Crystal record: La2Au2MgSn (P3m1)

This crystal was modelled from YAgSn (P63mc) by making a 1 + 1 superlattice of Sn and Mg (0001) planes, then replacing Ag by Au, then replacing Y by La.

How was it computed?
Structure relaxed by r2SCAN in the program VASP. Relaxed separately: PBE (VASP), the machine-learned potential PET-OMat-S and SCAN (VASP).

Computing times, on virtual CPUs of a shared server
Method | k-points | One run
r2SCAN (VASP) | 9×9×5 | not given
r2SCAN (GPAW) | 9×9×5 | 28 min on 8 CPUs
PBE (VASP) | 9×9×5 | not given
SCAN (VASP) | 9×9×5 | not given
PET-OMat-S | n/a | under 1 s on 1 CPU
One run is the wall time to compute the 6-atom cell from scratch, at fixed geometry with those k-points, plus any analysis of its bands, orbitals and charges, which differs between methods.

The density of states is a broadened average over interpolated bands, and can be 20% or more from the value at the Fermi level itself.

What does the calculation predict?
Property | Method and value
Formation energy (eV/atom) | r2SCAN gives −0.761, PBE gives −0.700, PET-OMat-S gives −0.706, SCAN gives −0.904
Volume per atom (Å³) | r2SCAN gives 26.62, PBE gives 26.83, PET-OMat-S gives 26.76, SCAN gives 26.04
Bulk modulus (GPa) | PET-OMat-S gives 56
Density of states at E_F (states/eV per atom) | r2SCAN gives 0.71, PBE gives 0.76, SCAN gives 0.74
Shear modulus (GPa) | PET-OMat-S gives 15
Debye temperature from elasticity (K) | PET-OMat-S gives 148

It has no band gap in r2SCAN. Local-orbital PBE in the program SIESTA disagrees on the density of states at E_F, giving 1.00 states/eV per atom.

What is known of its stability?
At 0 K, local-orbital PBE in the program SIESTA finds no imaginary vibration at the zone centre, though PET-OMat-S finds a vibration that is very soft or unstable.

Where are the atoms?
The crystal is trigonal (P3m1). Its primitive cell in POSCAR format:
La2Au2MgSn
1.0
4.7241 0 0
-2.3621 4.0912 0
0 0 8.2627
La Au Mg Sn
2 2 1 1
Direct
0 0 0.0046
0 0 0.49
0.6667 0.3333 0.3267
0.3333 0.6667 0.7908
0.6667 0.3333 0.7217
0.3333 0.6667 0.2242